Relaxed structures: ScInO3

In ScInO3, a fraction x of the In atoms was replaced by Al. Every composition used one cell of 10 atoms with 2 of these sites, and the atoms and the lattice relaxed.

Sc2AlInO6 (R3), relaxed in PBE (Quantum ESPRESSO):
{"group": "R3", "cell": {"a": 5.26, "c": 14.155}, "sites": [["Al", "3a", 0, 0, 0.9019], ["In", "3a", 0, 0, 0.1149], ["O", "9b", 0.0058, 0.6227, 0.1682], ["O", "9b", 0.0153, 0.2998, 0.993], ["Sc", "3a", 0, 0, 0.3934], ["Sc", "3a", 0, 0, 0.6063]]}
